Relaxed structures: MoGe2

Films of MoGe2 with (001) faces were cut to different thicknesses. Each has the bulk's composition, and bare surfaces. The in-plane lattice was held at the bulk's, and all atoms relaxed.

The (001) surface of MoGe2 (I4/mmm), 4.1 Å film, relaxed in PBEsol (GPAW):
3
Lattice="3.2967 0 0 0 3.2967 0 0 0 15.6577" pbc="T T F"
Ge 0 0 6.536
Mo 1.648 1.648 7.829
Ge 0 0 9.122

The (001) surface of MoGe2 (I4/mmm), 8.2 Å film, relaxed in PBEsol (GPAW):
6
Lattice="3.2967 0 0 0 3.2967 0 0 0 19.7525" pbc="T T F"
Ge 0 0 6.512
Mo 1.648 1.648 7.873
Ge 0 0 9.155
Ge 1.648 1.648 10.597
Mo 0 0 11.879
Ge 1.648 1.648 13.24

The (001) surface of MoGe2 (I4/mmm), 12.3 Å film, relaxed in PBEsol (GPAW):
9
Lattice="3.2967 0 0 0 3.2967 0 0 0 23.8473" pbc="T T F"
Ge 0 0 6.505
Mo 1.648 1.648 7.852
Ge 0 0 9.141
Ge 1.648 1.648 10.586
Mo 0 0 11.924
Ge 1.648 1.648 13.261
Ge 0 0 14.706
Mo 1.648 1.648 15.995
Ge 0 0 17.343

The (001) surface of MoGe2 (I4/mmm), 16.4 Å film, relaxed in PBEsol (GPAW):
12
Lattice="3.2967 0 0 0 3.2967 0 0 0 27.9421" pbc="T T F"
Ge 0 0 6.501
Mo 1.648 1.648 7.858
Ge 0 0 9.139
Ge 1.648 1.648 10.582
Mo 0 0 11.916
Ge 1.648 1.648 13.247
Ge 0 0 14.695
Mo 1.648 1.648 16.026
Ge 0 0 17.361
Ge 1.648 1.648 18.803
Mo 0 0 20.084
Ge 1.648 1.648 21.441
